Relaxed structures: AlAs

Biaxial strain was applied to AlAs in the (111) plane. Positive strain is tensile. The atoms and the rest of the lattice relaxed, so that the only stress is the imposed one.

AlAs (F-43m), relaxed in PBE+D3 (Quantum ESPRESSO):
{"group": "F-43m", "cell": {"a": 5.7}, "sites": [["Al", "4a", 0, 0, 0], ["As", "4c", 0.25, 0.25, 0.25]]}

AlAs (F-43m), -0.8% biaxial strain in the (111) plane, relaxed in PBEsol (GPAW):
{"group": "R3m", "cell": {"a": 3.988, "c": 9.89}, "sites": [["Al", "3a", 0, 0, 0.0006], ["As", "3a", 0, 0, 0.2494]]}

AlAs (F-43m), -0.8% biaxial strain in the (111) plane, relaxed in PBE+D3 (Quantum ESPRESSO):
{"group": "R3m", "cell": {"a": 3.998, "c": 9.912}, "sites": [["Al", "3a", 0, 0, 0.9994], ["As", "3a", 0, 0, 0.7506]]}

AlAs (F-43m), -0.8% biaxial strain in the (111) plane, relaxed in r2SCAN (VASP):
{"group": "R3m", "cell": {"a": 3.982, "c": 9.871}, "sites": [["Al", "3a", 0, 0, 0.0006], ["As", "3a", 0, 0, 0.2494]]}

AlAs (F-43m), +0.8% biaxial strain in the (111) plane, relaxed in PBEsol (GPAW):
{"group": "R3m", "cell": {"a": 4.052, "c": 9.804}, "sites": [["Al", "3a", 0, 0, 0.9994], ["As", "3a", 0, 0, 0.2506]]}

AlAs (F-43m), +0.8% biaxial strain in the (111) plane, relaxed in PBE+D3 (Quantum ESPRESSO):
{"group": "R3m", "cell": {"a": 4.062, "c": 9.833}, "sites": [["Al", "3a", 0, 0, 0.9994], ["As", "3a", 0, 0, 0.2506]]}

AlAs (F-43m), +0.8% biaxial strain in the (111) plane, relaxed in r2SCAN (VASP):
{"group": "R3m", "cell": {"a": 4.046, "c": 9.795}, "sites": [["Al", "3a", 0, 0, 0.0006], ["As", "3a", 0, 0, 0.7494]]}

AlAs (F-43m), +1.6% biaxial strain in the (111) plane, relaxed in PBEsol (GPAW):
{"group": "R3m", "cell": {"a": 4.084, "c": 9.763}, "sites": [["Al", "3a", 0, 0, 0.0012], ["As", "3a", 0, 0, 0.7488]]}

AlAs (F-43m), +1.6% biaxial strain in the (111) plane, relaxed in PBE+D3 (Quantum ESPRESSO):
{"group": "R3m", "cell": {"a": 4.095, "c": 9.794}, "sites": [["Al", "3a", 0, 0, 0.9989], ["As", "3a", 0, 0, 0.2511]]}

AlAs (F-43m), +1.6% biaxial strain in the (111) plane, relaxed in r2SCAN (VASP):
{"group": "R3m", "cell": {"a": 4.078, "c": 9.758}, "sites": [["Al", "3a", 0, 0, 0.0011], ["As", "3a", 0, 0, 0.7489]]}

AlAs (F-43m), +1.6% biaxial strain in the (111) plane, other dimensions held, relaxed in PBEsol (GPAW):
{"group": "R3m", "cell": {"a": 4.084, "c": 9.846}, "sites": [["Al", "3a", 0, 0, 0.0008], ["As", "3a", 0, 0, 0.7492]]}

AlAs (F-43m), +1.6% biaxial strain in the (111) plane, other dimensions held, relaxed in PBE+D3 (Quantum ESPRESSO):
{"group": "R3m", "cell": {"a": 4.095, "c": 9.872}, "sites": [["Al", "3a", 0, 0, 0.9993], ["As", "3a", 0, 0, 0.2507]]}

AlAs (F-43m), +1.6% biaxial strain in the (111) plane, other dimensions held, relaxed in r2SCAN (VASP):
{"group": "R3m", "cell": {"a": 4.078, "c": 9.832}, "sites": [["Al", "3a", 0, 0, 0.0007], ["As", "3a", 0, 0, 0.7493]]}
